Relaxed structures: NiAl

In NiAl, every Al atom was replaced by Be or Ga. Each began in the structure of NiAl, and the atoms and the lattice relaxed within its symmetry.

NiAl (Pm-3m), relaxed in revPBE (Quantum ESPRESSO):
{"group": "Pm-3m", "cell": {"a": 2.91}, "sites": [["Al", "1b", 0.5, 0.5, 0.5], ["Ni", "1a", 0, 0, 0]]}

NiAl (Pm-3m), relaxed in revTPSS (VASP):
{"group": "Pm-3m", "cell": {"a": 2.86}, "sites": [["Al", "1b", 0.5, 0.5, 0.5], ["Ni", "1a", 0, 0, 0]]}

NiBe (Pm-3m), relaxed in revPBE (Quantum ESPRESSO):
{"group": "Pm-3m", "cell": {"a": 2.63}, "sites": [["Be", "1b", 0.5, 0.5, 0.5], ["Ni", "1a", 0, 0, 0]]}

NiBe (Pm-3m), relaxed in revTPSS (VASP):
{"group": "Pm-3m", "cell": {"a": 2.582}, "sites": [["Be", "1b", 0.5, 0.5, 0.5], ["Ni", "1a", 0, 0, 0]]}

NiGa (Pm-3m), relaxed in revPBE (Quantum ESPRESSO):
{"group": "Pm-3m", "cell": {"a": 2.937}, "sites": [["Ga", "1b", 0.5, 0.5, 0.5], ["Ni", "1a", 0, 0, 0]]}

NiGa (Pm-3m), held on the lattice of NiAl, spin-polarized, relaxed in r2SCAN (VASP):
{"group": "Pm-3m", "cell": {"a": 2.862}, "sites": [["Ga", "1b", 0.5, 0.5, 0.5], ["Ni", "1a", 0, 0, 0]]}

NiGa (Pm-3m), held on the lattice of NiAl, spin-polarized, relaxed in revPBE (Quantum ESPRESSO):
{"group": "Pm-3m", "cell": {"a": 2.909}, "sites": [["Ga", "1b", 0.5, 0.5, 0.5], ["Ni", "1a", 0, 0, 0]]}

NiGa (Pm-3m), held on the lattice of NiAl, spin-polarized, relaxed in revTPSS (VASP):
{"group": "Pm-3m", "cell": {"a": 2.86}, "sites": [["Ga", "1b", 0.5, 0.5, 0.5], ["Ni", "1a", 0, 0, 0]]}
